Relaxed structures: CuMnO2

In CuMnO2, every Mn atom was replaced by Fe, Co, Ni or Au. Each began in the structure of CuMnO2, and the atoms and the lattice relaxed within its symmetry.

CuFeO2 (started in C2/m), spin-polarized, relaxed in vdW-DF-cx (SIESTA):
{"group": "P-1", "cell": {"a": 2.9, "b": 2.998, "c": 5.984, "alpha": 77.0, "beta": 75.98, "gamma": 61.09}, "sites": [["Cu", "1h", 0.5, 0.5, 0.5], ["Fe", "1a", 0, 0, 0], ["O", "2i", 0.4001, 0.3807, 0.819]]}

CuCoO2 (R-3m), relaxed in PBEsol (VASP):
{"group": "R-3m", "cell": {"a": 2.82, "c": 16.837}, "sites": [["Co", "3a", 0, 0, 0], ["Cu", "3b", 0, 0, 0.5], ["O", "6c", 0, 0, 0.3907]]}

CuCoO2 (started in R-3m), relaxed in vdW-DF-cx (SIESTA):
{"group": "P-1", "cell": {"a": 2.814, "b": 2.816, "c": 5.917, "alpha": 76.24, "beta": 89.99, "gamma": 60.02}, "sites": [["Co", "1a", 0, 0, 0], ["Cu", "1f", 0.5, 0, 0.5], ["O", "2i", 0.3908, 0.2183, 0.173]]}

CuNiO2 (C2/m), spin-polarized, relaxed in PBEsol (VASP):
{"group": "C2/m", "cell": {"a": 4.958, "b": 2.906, "c": 5.858, "beta": 106.56}, "sites": [["Cu", "2d", 0, 0.5, 0.5], ["Ni", "2a", 0, 0, 0], ["O", "4i", 0.1081, 0.5, 0.8239]]}

CuNiO2 (started in C2/m), spin-polarized, relaxed in vdW-DF-cx (SIESTA):
{"group": "P-1", "cell": {"a": 2.873, "b": 2.873, "c": 5.926, "alpha": 90.13, "beta": 103.99, "gamma": 119.69}, "sites": [["Cu", "1g", 0, 0.5, 0.5], ["Ni", "1a", 0, 0, 0], ["O", "2i", 0.2159, 0.6075, 0.8232]]}

CuCoO2 (P-1), held on the lattice of CuMnO2, relaxed in PBEsol (VASP):
{"group": "P-1", "cell": {"a": 2.845, "b": 3.084, "c": 5.868, "alpha": 101.93, "beta": 90.44, "gamma": 116.83}, "sites": [["Co", "1a", 0, 0, 0], ["Cu", "1f", 0.5, 0, 0.5], ["O", "2i", 0.3833, 0.7614, 0.1682]]}

CuCoO2 (P-1), held on the lattice of CuMnO2, relaxed in vdW-DF-cx (SIESTA):
{"group": "P-1", "cell": {"a": 2.852, "b": 3.052, "c": 5.884, "alpha": 100.27, "beta": 90.73, "gamma": 116.89}, "sites": [["Co", "1a", 0, 0, 0], ["Cu", "1f", 0.5, 0, 0.5], ["O", "2i", 0.3789, 0.7484, 0.1689]]}
